Monoclinic Cd5ZnS3Te3 from first principles

The starting structure is that of CdS (P6_3mc), with 1/6 of the Cd replaced by Zn and 1/2 of the S replaced by Te in one ordered arrangement.

Structure relaxed by HSE06 in the program VASP. Also run on that structure: AM05+U (VASP; U = 7.5 eV on Zn d). Relaxed separately: r2SCAN (VASP).

Computing times, on virtual CPUs of a shared Intel Xeon server
Method | k-points | One run
HSE06 (VASP) | 3×3×2 | not given
r2SCAN (VASP) | 6×6×3 | not given
AM05+U (VASP) | 6×6×3 | not given
GLLB-SC (GPAW) | 6×6×3 | 4 min on 4 CPUs
mTASK (VASP) | 6×6×3 | not given
TPSSh (VASP) | 3×3×2 | not given
One run is the wall time to compute the 12-atom cell from scratch, at fixed geometry with those k-points, plus any analysis of its bands, orbitals and charges, which differs between methods. Semilocal runs correct the energies, forces and stresses of HSE06 (VASP) for a coarse k-mesh, and a single run's time leaves them out.

Spin-orbit coupling is left out of the properties listed below, though the crystal holds Te. The formation energy's elemental references include the S8 molecule. The HSE06 k-mesh is coarse, which can put its gap about 0.1 eV off.

{"space_group": "Cm (No. 8)", "abc_angstrom": [16.182, 4.357, 10.229], "angles": [90, 105.3, 90], "sites": [["S", "2a", 0.9913, 0, 0.3584], ["S", "2a", 0.9392, 0, 0.7277], ["S", "2a", 0.5879, 0, 0.0748], ["Zn", "2a", 0.0422, 0, 0.5971], ["Cd", "2a", 0.4062, 0, 0.2864], ["Cd", "2a", 0.1027, 0, 0.2186], ["Cd", "2a", 0.7846, 0, 0.577], ["Cd", "2a", 0.7098, 0, 0.9596], ["Cd", "2a", 0.4548, 0, 0.869], ["Te", "2a", 0.2668, 0, 0.4014], ["Te", "2a", 0.637, 0, 0.6758], ["Te", "2a", 0.3234, 0, 0.0082]]}

Property | HSE06 | r2SCAN | AM05+U
Band gap (eV) | 1.53 | 1.09 | 0.65
Formation energy (eV/atom) | −0.650 | −0.663 | n/a
Volume per atom (Å³) | 28.98 | 28.84 | n/a
Harmonic-mean electron mass (m_e) | n/a | 0.125 | 0.091

In HSE06 the gap is direct; the valence edge is mainly Te p; the conduction edge is mainly Cd s and S s. mTASK in the program VASP disagrees on the band gap, giving 2.16 eV.

At 0 K, the machine-learned potential MACE-MPA-0 finds no imaginary vibration in a supercell of 24 atoms.